Relaxed structures: K4Ta3BiO12

One point defect at a time was put into K4Ta3BiO12: O vacancy (next to 2 Ta); O interstitial; Ne interstitial. The perfect cell has 40 atoms. Its lattice was held, and the atoms relaxed.

K4Ta3BiO12 (Im-3m), relaxed in r2SCAN+rVV10:
{"group": "Im-3m", "cell": {"a": 8.036}, "sites": [["Bi", "2a", 0, 0, 0], ["K", "8c", 0.25, 0.25, 0.25], ["O", "12d", 0, 0.25, 0.5], ["O", "12e", 0, 0, 0.2568], ["Ta", "6b", 0, 0, 0.5]]}

A neutral O vacancy (next to 2 Ta) in K4Ta3BiO12 (Im-3m), 40-atom cell, relaxed in r2SCAN (doubtful: the cell's symmetry or starting geometry may have kept it from a lower structure):
{"group": "P-4m2", "cell": {"a": 8.056, "c": 8.056}, "sites": [["Bi", "2g", 0, 0.5, 0.2369], ["K", "4h", 0.2399, 0.2399, 0], ["K", "4i", 0.2411, 0.2411, 0.5], ["O", "1a", 0, 0, 0], ["O", "1c", 0.5, 0.5, 0.5], ["O", "1d", 0, 0, 0.5], ["O", "2g", 0, 0.5, 0.5037], ["O", "2g", 0, 0.5, 0.9763], ["O", "4j", 0, 0.2375, 0.2502], ["O", "4j", 0, 0.2503, 0.7447], ["O", "4k", 0.2538, 0.5, 0.7403], ["O", "4k", 0.2792, 0.5, 0.1902], ["Ta", "2e", 0, 0, 0.2506], ["Ta", "2f", 0.5, 0.5, 0.2663], ["Ta", "2g", 0, 0.5, 0.7425]]}

A neutral O vacancy (next to 2 Ta) in K4Ta3BiO12 (Im-3m), 40-atom cell, relaxed in PBEsol (doubtful: the cell's symmetry or starting geometry may have kept it from a lower structure):
{"group": "P-4m2", "cell": {"a": 8.052, "c": 8.052}, "sites": [["Bi", "2g", 0, 0.5, 0.2359], ["K", "4h", 0.2397, 0.2397, 0], ["K", "4i", 0.2404, 0.2404, 0.5], ["O", "1a", 0, 0, 0], ["O", "1c", 0.5, 0.5, 0.5], ["O", "1d", 0, 0, 0.5], ["O", "2g", 0, 0.5, 0.5027], ["O", "2g", 0, 0.5, 0.9751], ["O", "4j", 0, 0.2375, 0.2502], ["O", "4j", 0, 0.2502, 0.7442], ["O", "4k", 0.2537, 0.5, 0.7387], ["O", "4k", 0.2796, 0.5, 0.1876], ["Ta", "2e", 0, 0, 0.2506], ["Ta", "2f", 0.5, 0.5, 0.266], ["Ta", "2g", 0, 0.5, 0.7413]]}

A neutral O interstitial in K4Ta3BiO12 (Im-3m), 40-atom cell, relaxed in r2SCAN:
{"group": "Amm2", "cell": {"a": 8.056, "b": 11.393, "c": 11.393}, "sites": [["Bi", "2a", 0, 0, 0.9999], ["Bi", "2b", 0.5, 0, 0.4971], ["K", "4c", 0.2521, 0, 0.7485], ["K", "4c", 0.2694, 0, 0.2407], ["K", "8f", 0.2532, 0.2484, 0.9966], ["O", "2a", 0, 0, 0.3379], ["O", "4c", 0.2434, 0, 0.5016], ["O", "4c", 0.2576, 0, 0.9996], ["O", "4d", 0, 0.1231, 0.8673], ["O", "4d", 0, 0.1232, 0.6247], ["O", "4d", 0, 0.1304, 0.1273], ["O", "4d", 0, 0.1515, 0.3858], ["O", "4e", 0.5, 0.1239, 0.8728], ["O", "4e", 0.5, 0.1265, 0.1222], ["O", "4e", 0.5, 0.1275, 0.6262], ["O", "4e", 0.5, 0.1295, 0.3692], ["O", "8f", 0.2508, 0.248, 0.7458], ["Ta", "2a", 0, 0, 0.5046], ["Ta", "2b", 0.5, 0, 0.9905], ["Ta", "4d", 0, 0.2454, 0.7456], ["Ta", "4e", 0.5, 0.2485, 0.2435]]}

A neutral O interstitial in K4Ta3BiO12 (Im-3m), 40-atom cell, relaxed in PBEsol:
{"group": "Amm2", "cell": {"a": 8.052, "b": 11.387, "c": 11.387}, "sites": [["Bi", "2a", 0, 0, 0], ["Bi", "2b", 0.5, 0, 0.4971], ["K", "4c", 0.2522, 0, 0.7486], ["K", "4c", 0.2697, 0, 0.2406], ["K", "8f", 0.2533, 0.2484, 0.9966], ["O", "2a", 0, 0, 0.3373], ["O", "4c", 0.243, 0, 0.5023], ["O", "4c", 0.258, 0, 0.9995], ["O", "4d", 0, 0.1233, 0.6248], ["O", "4d", 0, 0.1236, 0.8673], ["O", "4d", 0, 0.1306, 0.1275], ["O", "4d", 0, 0.1512, 0.386], ["O", "4e", 0.5, 0.1242, 0.8724], ["O", "4e", 0.5, 0.1261, 0.1218], ["O", "4e", 0.5, 0.1278, 0.6263], ["O", "4e", 0.5, 0.1296, 0.3688], ["O", "8f", 0.2509, 0.2481, 0.7457], ["Ta", "2a", 0, 0, 0.5039], ["Ta", "2b", 0.5, 0, 0.9916], ["Ta", "4d", 0, 0.2453, 0.7454], ["Ta", "4e", 0.5, 0.249, 0.244]]}

A neutral Ne interstitial in K4Ta3BiO12 (Im-3m), 40-atom cell, relaxed in r2SCAN:
{"group": "Amm2", "cell": {"a": 8.056, "b": 11.393, "c": 11.393}, "sites": [["Bi", "2a", 0, 0, 0.0023], ["Bi", "2b", 0.5, 0, 0.5008], ["K", "4c", 0.2497, 0, 0.751], ["K", "4c", 0.2865, 0, 0.2505], ["K", "8f", 0.2508, 0.2495, 0.5004], ["Ne", "2a", 0, 0, 0.2435], ["O", "4c", 0.2431, 0, 0.4949], ["O", "4c", 0.2582, 0, 0.0047], ["O", "4d", 0, 0.1196, 0.6265], ["O", "4d", 0, 0.1207, 0.8656], ["O", "4d", 0, 0.1382, 0.3822], ["O", "4d", 0, 0.1474, 0.1127], ["O", "4e", 0.5, 0.1235, 0.8763], ["O", "4e", 0.5, 0.1263, 0.6301], ["O", "4e", 0.5, 0.127, 0.1265], ["O", "4e", 0.5, 0.1307, 0.3736], ["O", "8f", 0.251, 0.2488, 0.7505], ["Ta", "2a", 0, 0, 0.5095], ["Ta", "2b", 0.5, 0, 0.9943], ["Ta", "4d", 0, 0.2496, 0.7556], ["Ta", "4e", 0.5, 0.2498, 0.2478]]}

A neutral Ne interstitial in K4Ta3BiO12 (Im-3m), 40-atom cell, relaxed in PBEsol:
{"group": "Amm2", "cell": {"a": 8.052, "b": 11.387, "c": 11.387}, "sites": [["Bi", "2a", 0, 0, 0.0024], ["Bi", "2b", 0.5, 0, 0.5011], ["K", "4c", 0.2495, 0, 0.7512], ["K", "4c", 0.2877, 0, 0.2507], ["K", "8f", 0.2507, 0.2494, 0.5005], ["Ne", "2a", 0, 0, 0.2418], ["O", "4c", 0.2426, 0, 0.4946], ["O", "4c", 0.2587, 0, 0.0049], ["O", "4d", 0, 0.1198, 0.6267], ["O", "4d", 0, 0.1205, 0.8649], ["O", "4d", 0, 0.1376, 0.3824], ["O", "4d", 0, 0.1492, 0.1117], ["O", "4e", 0.5, 0.1237, 0.8762], ["O", "4e", 0.5, 0.1266, 0.6304], ["O", "4e", 0.5, 0.1267, 0.1264], ["O", "4e", 0.5, 0.1308, 0.3734], ["O", "8f", 0.251, 0.249, 0.7507], ["Ta", "2a", 0, 0, 0.5086], ["Ta", "2b", 0.5, 0, 0.9959], ["Ta", "4d", 0, 0.2493, 0.7553], ["Ta", "4e", 0.5, 0.2497, 0.7487]]}

A neutral Ne interstitial in K4Ta3BiO12 (Im-3m), 40-atom cell, relaxed in r2SCAN+rVV10:
{"group": "Amm2", "cell": {"a": 8.036, "b": 11.365, "c": 11.365}, "sites": [["Bi", "2a", 0, 0, 0.0021], ["Bi", "2b", 0.5, 0, 0.501], ["K", "4c", 0.2497, 0, 0.751], ["K", "4c", 0.2863, 0, 0.2509], ["K", "8f", 0.2509, 0.2495, 0.5005], ["Ne", "2a", 0, 0, 0.2426], ["O", "4c", 0.2433, 0, 0.4952], ["O", "4c", 0.2579, 0, 0.0042], ["O", "4d", 0, 0.1198, 0.6269], ["O", "4d", 0, 0.1208, 0.8656], ["O", "4d", 0, 0.1375, 0.3826], ["O", "4d", 0, 0.1476, 0.1121], ["O", "4e", 0.5, 0.1237, 0.8759], ["O", "4e", 0.5, 0.1265, 0.6299], ["O", "4e", 0.5, 0.1266, 0.126], ["O", "4e", 0.5, 0.1305, 0.3736], ["O", "8f", 0.251, 0.2493, 0.7504], ["Ta", "2a", 0, 0, 0.5087], ["Ta", "2b", 0.5, 0, 0.9962], ["Ta", "4d", 0, 0.2495, 0.7551], ["Ta", "4e", 0.5, 0.2494, 0.7488]]}
